Monoclinic Li3Ag3Au5 from first principles

Li3Ag3Au5 was derived from Pd3Au8 (C2/m) by replacing Pd by Li, then replacing 37.5% of the Au by Ag in an ordered pattern.

Method
We optimised the atoms and lattice with plane-wave r2SCAN in VASP, keeping the symmetry. For comparison we relaxed it with PBEsol (VASP) and the machine-learned potential PET-OMAD-S.

Computing times, on virtual CPUs of a shared Intel Xeon server
Method | k-points | One run
r2SCAN (VASP) | 9×9×3 | not given
r2SCAN (GPAW) | 9×9×3 | 5 min on 8 CPUs
PBEsol (VASP) | 9×9×3 | not given
OFR2 (VASP) | 9×9×3 | not given
PET-OMAD-S | n/a | under 1 s on 1 CPU
One run is the wall time to compute the 11-atom cell from scratch, at fixed geometry with those k-points, plus any analysis of its bands, orbitals and charges, which differs between methods.

The density of states is a broadened average over interpolated bands, and can be 20% or more from the value at the Fermi level itself.

Structure
data_Li3Ag3Au5
_symmetry_space_group_name_H-M 'Cm'
_symmetry_Int_Tables_number 8
_cell_length_a 9.023
_cell_length_b 4.056
_cell_length_c 10.244
_cell_angle_alpha 90
_cell_angle_beta 104.89
_cell_angle_gamma 90
loop_
_atom_site_label
_atom_site_fract_x
_atom_site_fract_y
_atom_site_fract_z
Li1 0.9964 0 0.0008
Li2 0.904 0 0.361
Li3 0.0977 0 0.6424
Au1 0.8199 0 0.7271
Au2 0.1813 0 0.2732
Ag1 0.7247 0 0.0889
Au3 0.2723 0 0.9098
Ag2 0.6361 0 0.4546
Au4 0.3676 0 0.5442
Ag3 0.5459 0 0.8159
Au5 0.4541 0 0.1822

Properties
Property | Method and value
Formation energy (eV/atom) | r2SCAN gives −0.331, PBEsol gives −0.305, PET-OMAD-S gives −0.292
Volume per atom (Å³) | r2SCAN gives 16.47, PBEsol gives 15.94, PET-OMAD-S gives 15.91
Bulk modulus (GPa) | PET-OMAD-S gives 100
Density of states within 0.4 eV of E_F (states/eV per atom) | r2SCAN gives 0.25, PBEsol gives 0.26

It has no band gap in r2SCAN.

Stability
At 0 K, PET-OMAD-S finds no imaginary vibration in a supercell of 44 atoms. Its r2SCAN energy of mixing from Li3Au8 and Li3Ag8 in the C2/m structure is −42 meV/atom.